Computed properties of LiInS (Cmcm)

LiInS was derived from KInS (Cmcm) by replacing K by Li.

The DFT code relaxed the cell in r2SCAN, with the DFT code's soft PAW datasets, plane waves to 500 eV, Gaussian smearing of 0.1 eV. A copy was also relaxed with the hybrid HSE06, PBEsol and the machine-learned potential PET-MAD-S 1.6.

Computing times, on virtual CPUs of a shared Intel Xeon server
Method | k-points | One run
r2SCAN | 12×8×12 | 2.5 min on 2 CPUs
PBEsol | 12×8×12 | 3.4 min on 1 CPU
HSE06 | 11×8×11 | 1.8 min on 12 CPUs
HISS | 11×8×11 | 65 s on 12 CPUs
PET-MAD-S 1.6 | n/a | under 1 s on 1 CPU
One run is the wall time to compute the 6-atom cell from scratch, at fixed geometry with those k-points, plus any analysis of its bands, orbitals and charges, which differs between methods.

The formation energy's elemental references include the S8 molecule.

Property | r2SCAN | HSE06 | PBEsol | PET-MAD-S 1.6
Band gap (eV) | 0.17 | 0.53 | 0.00 | n/a
Formation energy (eV/atom) | −0.966 | −0.890 | −0.804 | −0.970
Volume per atom (Å³) | 22.56 | 22.53 | 21.88 | 22.61
Bulk modulus (GPa) | n/a | n/a | n/a | 36
Harmonic-mean electron mass (m_e) | n/a | 0.127 | n/a | n/a
Harmonic-mean hole mass (m_e) | n/a | 0.15 | n/a | n/a
Highest TO phonon at Γ (cm⁻¹) | 289 | n/a | 297 | 291

r2SCAN+SOC in a DFT program has no result, as its electronic state failed the program's own checks.

At 0 K, r2SCAN finds no imaginary vibration at the zone centre, though PBEsol finds a vibration that is very soft or unstable.

The crystal is orthorhombic (Cmcm). Its primitive cell in fractional coordinates:
a, b, c = 3.835, 5.001, 7.313 Å; α, β, γ = 90°, 74.8°, 90°
S 0.83 0.75 0.3401
S 0.17 0.25 0.6599
Li 0.2151 0.75 0.5698
Li 0.7849 0.25 0.4302
In 0.4564 0.75 0.0872
In 0.5436 0.25 0.9128

Li has 4 S at 2.51 to 2.58 Å.